Computed properties of HgBe2S3 (P3m1)

This crystal was modelled from HgZn2S3 (P3m1; itself made from ZnS by substitution) by replacing Zn by Be.

We optimised the atoms and lattice with plane-wave PBEsol in VASP, keeping the symmetry. We then ran the hybrid HSE06@PBE (GPAW) and GLLB-SC (GPAW) on the result. For comparison we relaxed it with LDA (ABINIT).

Computing times, on virtual CPUs of a shared Intel Xeon server
Method | k-points | One run
PBEsol (VASP) | 9×9×3 | not given
LDA (ABINIT) | 9×9×3 | not given
GLLB-SC (GPAW) | 9×9×3 | 52 s on 2 CPUs
HSE06@PBE (GPAW) | 5×5×2 | 60 s on 2 CPUs
One run is the wall time to compute the 6-atom cell from scratch, at fixed geometry with those k-points, plus any analysis of its bands, orbitals and charges, which differs between methods.

Spin-orbit coupling is left out of the properties listed below, though the crystal holds Hg. The formation energy's elemental references include the S8 molecule.

Trigonal, P3m1 (No. 156), with a = 3.611 Å, c = 9.257 Å
S 1a (0, 0, 0.717), 1c (2/3, 1/3, 0.423), 1b (1/3, 2/3, 0.130)
Be 1c (2/3, 1/3, 0.647), 1b (1/3, 2/3, 0.352)
Hg 1a (0, 0, 0.981)

Be has 4 S at 2.05 to 2.19 Å; Hg has 4 S at 2.45 to 2.50 Å.

At 0 K, PBEsol finds a vibration that is very soft or unstable, though PBEsol in the program Quantum ESPRESSO finds no imaginary vibration at the zone centre.

Band gap (eV): PBEsol gives 1.11, HSE06@PBE gives 2.16, GLLB-SC gives 2.24, LDA gives 1.11
Formation energy (eV/atom): PBEsol gives −0.661, LDA gives −0.765
Volume per atom (Å³): PBEsol gives 17.42, LDA gives 16.87
Bulk modulus (GPa): PBEsol gives 78
Harmonic-mean electron mass (m_e): PBEsol gives 0.230, GLLB-SC gives 0.296, LDA gives 0.232
Harmonic-mean hole mass (m_e): PBEsol gives 0.53, GLLB-SC gives 0.65, LDA gives 0.52

In PBEsol the gap is direct; the valence edge is mainly S p; the conduction edge is mainly Hg s, S s and S p.